Crystal record: Ni4Mg3In5 (P-43m)

Ni4Mg3In5 was derived from PtIn2 (Fm-3m) by replacing 37.5% of the In by Mg in an ordered pattern, then replacing Pt by Ni.

How was it computed?
The geometry is from r2SCAN (our DFT code, 500 eV cutoff) under symmetry constraints. Values from the hybrid HISS (our DFT code) and PBEsol (our DFT code) follow a separate relaxation.

Computing times, on virtual CPUs of a shared AMD EPYC server
Method | k-points | One run
r2SCAN (our DFT code) | 6×6×6 | 75 s on 1 CPU
PBEsol (our DFT code) | 6×6×6 | 41 s on 1 CPU
OFR2 (VASP) | 6×6×6 | not given
r2SCAN+rVV10 (our DFT code) | 6×6×6 | 36 s on 1 CPU
HISS (our DFT code) | 6×6×6 | 61 s on 12 CPUs
PBEsol+DMFT (w2dynamics) | 6×6×6 | not given
One run is the wall time to compute the 12-atom cell from scratch, at fixed geometry with those k-points, plus any analysis of its bands, orbitals and charges, which differs between methods. DMFT's k-points and times are for primitive cells, which can have fewer atoms, and one run covers its bands and all the iterations of its loop.

The properties listed below are for a state with no moment on Ni. HISS tends to make a metal's bands too wide and its moments too large, so a GGA is often nearer to measurement. HISS is a doubly range-separated hybrid on PBE, with exact exchange only at middle range. The density of states is a broadened average over interpolated bands, and can be 20% or more from the value at the Fermi level itself.

Where are the atoms?
The crystal is cubic (P-43m). Its primitive cell in POSCAR format:
Ni4Mg3In5
1.0
0 0 -6.1219
0 -6.1219 0
-6.1219 0 0
In Mg Ni
5 3 4
Direct
0.75 0.75 0.75
0.75 0.25 0.25
0.25 0.75 0.25
0.25 0.25 0.75
0.75 0.25 0.75
0.25 0.25 0.25
0.25 0.75 0.75
0.75 0.75 0.25
0.9978 0.0022 0.9978
0.9978 0.4978 0.5022
0.5022 0.0022 0.5022
0.5022 0.4978 0.9978

What is known of its stability?
At 0 K, r2SCAN finds no imaginary vibration at the zone centre.

What does the calculation predict?
Formation energy (eV/atom): r2SCAN gives −0.121, PBEsol gives −0.108
Volume per atom (Å³): r2SCAN gives 19.12, HISS gives 19.01, PBEsol gives 18.84
Bulk modulus (GPa): PBEsol gives 80
Density of states within 0.4 eV of E_F (states/eV per atom): r2SCAN gives 0.51, HISS gives 0.39, PBEsol gives 0.53
Shear modulus (GPa): PBEsol gives 32
Debye temperature from elasticity (K): PBEsol gives 277

It has no band gap in r2SCAN, and the states at the Fermi level are mainly In p and Ni d. It has none in HISS either. Dynamical mean-field theory (PBEsol+DMFT in w2dynamics; U = 8.5 eV and J = 0.93 eV on Ni d) describes the paramagnet at 600 K. Such results depend on U and J. The paramagnet is a Fermi liquid. It has a mass enhancement of 1.1 and no large unscreened d moment.